Relaxed structures: HgSbS3

In a sheet of HgSbS3, a fraction x of the S atoms was replaced by Se. Every composition used one cell of 10 atoms with 6 of these sites, and the atoms and the in-plane lattice relaxed.

A sheet of HgSbS3, relaxed in PBEsol (VASP):
10
Lattice="6.474 -0.0077 0 -3.1145 5.63 0 0 0 17.9004" pbc="T T F"
S 4.058 4.036 6.377
S 1.061 5.455 7.157
S 1.173 2.296 7.536
Sb 1.869 0.023 7.608
Hg 4.999 2.1 7.685
Hg 1.469 2.765 10.216
Sb -1.874 4.849 10.293
S -1.179 2.577 10.364
S 2.293 5.04 10.743
S 2.411 0.828 11.523

A sheet of HgSbSeS2, relaxed in PBEsol (VASP):
10
Lattice="6.5191 0.0174 0 -3.1142 5.6756 0 0 0 18.2965" pbc="T T F"
Se 4.006 4.069 6.491
S 1.082 5.504 7.378
S 1.165 2.309 7.739
Sb 1.88 0.039 7.806
Hg 5.034 2.111 7.915
Hg 1.498 2.829 10.381
Sb -1.867 4.883 10.491
S -1.152 2.613 10.557
S 2.336 5.111 10.919
Se 2.527 0.871 11.806

A sheet of HgSbSe2S, relaxed in PBEsol (VASP):
10
Lattice="6.5931 0.0335 0 -3.1359 5.6958 0 0 0 18.3943" pbc="T T F"
Se 4.085 4.067 6.535
S 1.089 5.507 7.409
Se 1.227 2.437 7.708
Hg 5.12 2.084 7.938
Sb -1.234 5.699 7.86
Hg 1.511 2.837 10.46
S -1.15 2.608 10.608
Sb -1.889 4.88 10.56
Se 2.245 5.264 11.075
Se 2.63 0.842 11.818

A sheet of Hg2Sb2Se5S, relaxed in PBEsol (VASP):
10
Lattice="6.7026 -0.0324 0 -3.2467 5.7576 0 0 0 18.4433" pbc="T T F"
Se 4.077 4.018 6.593
S 0.975 5.526 7.454
Se 1.18 2.407 7.676
Sb -1.35 5.742 7.882
Hg 5.153 2.04 7.956
Hg 1.518 2.875 10.393
Sb -1.899 4.967 10.615
Se -1.196 2.52 10.71
Se 2.351 5.252 11.128
Se 2.68 0.934 11.809

A sheet of HgSbSe3, relaxed in PBEsol (VASP):
10
Lattice="6.6915 0.0268 0 -3.189 5.7614 0 0 0 18.4922" pbc="T T F"
Se 4.079 4.127 6.62
Se 1.178 5.495 7.347
Se 1.222 2.468 7.75
Sb 1.911 0.022 7.883
Hg 5.185 2.141 7.994
Hg 1.527 2.886 10.498
Sb -1.891 4.979 10.609
Se -1.202 2.533 10.742
Se 2.344 5.294 11.146
Se 2.633 0.9 11.872
